Relaxed structures: TaNb2Co9

One point defect at a time was put into TaNb2Co9: Nb vacancy; Co-on-Ta antisite. The perfect cell has 48 atoms. Its lattice was held, and the atoms relaxed.

TaNb2Co9 (P4/mmm), relaxed in PBEsol:
{"group": "P4/mmm", "cell": {"a": 3.588, "c": 10.764}, "sites": [["Co", "1d", 0.5, 0.5, 0.5], ["Co", "2f", 0, 0.5, 0], ["Co", "2h", 0.5, 0.5, 0.1667], ["Co", "4i", 0, 0.5, 0.3332], ["Nb", "2g", 0, 0, 0.1666], ["Ta", "1b", 0, 0, 0.5]]}

TaNb2Co9 (P4/mmm), relaxed in r2SCAN:
{"group": "P4/mmm", "cell": {"a": 3.601, "c": 10.804}, "sites": [["Co", "1d", 0.5, 0.5, 0.5], ["Co", "2f", 0, 0.5, 0], ["Co", "2h", 0.5, 0.5, 0.1668], ["Co", "4i", 0, 0.5, 0.3334], ["Nb", "2g", 0, 0, 0.1667], ["Ta", "1b", 0, 0, 0.5]]}

A neutral Nb vacancy in TaNb2Co9 (P4/mmm), 48-atom cell, spin-polarized, relaxed in PBEsol:
{"group": "I4mm", "cell": {"a": 7.176, "c": 21.528}, "sites": [["Co", "8c", 0.2398, 0.2398, 0.4167], ["Co", "8c", 0.2498, 0.2498, 0.2503], ["Co", "8c", 0.2498, 0.2498, 0.5831], ["Co", "8d", 0, 0.2395, 0.4967], ["Co", "8d", 0, 0.2399, 0.3365], ["Co", "8d", 0, 0.2489, 0.8341], ["Co", "8d", 0, 0.2489, 0.9994], ["Co", "8d", 0, 0.2522, 0.667], ["Co", "8d", 0, 0.2523, 0.1662], ["Nb", "2a", 0, 0, 0.084], ["Nb", "2a", 0, 0, 0.5847], ["Nb", "2a", 0, 0, 0.9167], ["Nb", "4b", 0, 0.5, 0.0804], ["Nb", "4b", 0, 0.5, 0.4166], ["Ta", "2a", 0, 0, 0.2486], ["Ta", "2a", 0, 0, 0.7494], ["Ta", "4b", 0, 0.5, 0.2528]]}

A neutral Nb vacancy in TaNb2Co9 (P4/mmm), 48-atom cell, spin-polarized, relaxed in r2SCAN (doubtful):
{"group": "I4mm", "cell": {"a": 7.202, "c": 21.607}, "sites": [["Co", "8c", 0.2383, 0.2383, 0.4166], ["Co", "8c", 0.2491, 0.2491, 0.5826], ["Co", "8c", 0.2491, 0.2491, 0.2509], ["Co", "8d", 0, 0.2369, 0.4964], ["Co", "8d", 0, 0.2372, 0.3367], ["Co", "8d", 0, 0.2507, 0.8344], ["Co", "8d", 0, 0.2508, 0.9989], ["Co", "8d", 0, 0.2514, 0.6675], ["Co", "8d", 0, 0.2516, 0.166], ["Nb", "2a", 0, 0, 0.0836], ["Nb", "2a", 0, 0, 0.5867], ["Nb", "2a", 0, 0, 0.9166], ["Nb", "4b", 0, 0.5, 0.0823], ["Nb", "4b", 0, 0.5, 0.4165], ["Ta", "2a", 0, 0, 0.2468], ["Ta", "2a", 0, 0, 0.75], ["Ta", "4b", 0, 0.5, 0.2511]]}

A neutral Co-on-Ta antisite in TaNb2Co9 (P4/mmm), 48-atom cell, spin-polarized, relaxed in PBEsol:
{"group": "I4/mmm", "cell": {"a": 7.176, "c": 21.528}, "sites": [["Co", "2a", 0, 0, 0], ["Co", "8h", 0.2435, 0.2435, 0], ["Co", "16m", 0.2495, 0.2495, 0.1663], ["Co", "16n", 0, 0.2429, 0.0813], ["Co", "16n", 0, 0.2502, 0.4171], ["Co", "16n", 0, 0.2511, 0.2503], ["Nb", "4e", 0, 0, 0.1678], ["Nb", "4e", 0, 0, 0.3334], ["Nb", "8g", 0, 0.5, 0.1653], ["Ta", "2b", 0, 0, 0.5], ["Ta", "4c", 0, 0.5, 0]]}

A neutral Co-on-Ta antisite in TaNb2Co9 (P4/mmm), 48-atom cell, spin-polarized, relaxed in r2SCAN (doubtful):
{"group": "I4/mmm", "cell": {"a": 7.202, "c": 21.607}, "sites": [["Co", "2a", 0, 0, 0], ["Co", "8h", 0.2418, 0.2418, 0], ["Co", "16m", 0.2488, 0.2488, 0.1659], ["Co", "16n", 0, 0.2406, 0.0808], ["Co", "16n", 0, 0.2508, 0.2506], ["Co", "16n", 0, 0.2519, 0.4177], ["Nb", "4e", 0, 0, 0.1701], ["Nb", "4e", 0, 0, 0.3335], ["Nb", "8g", 0, 0.5, 0.1669], ["Ta", "2b", 0, 0, 0.5], ["Ta", "4c", 0, 0.5, 0]]}
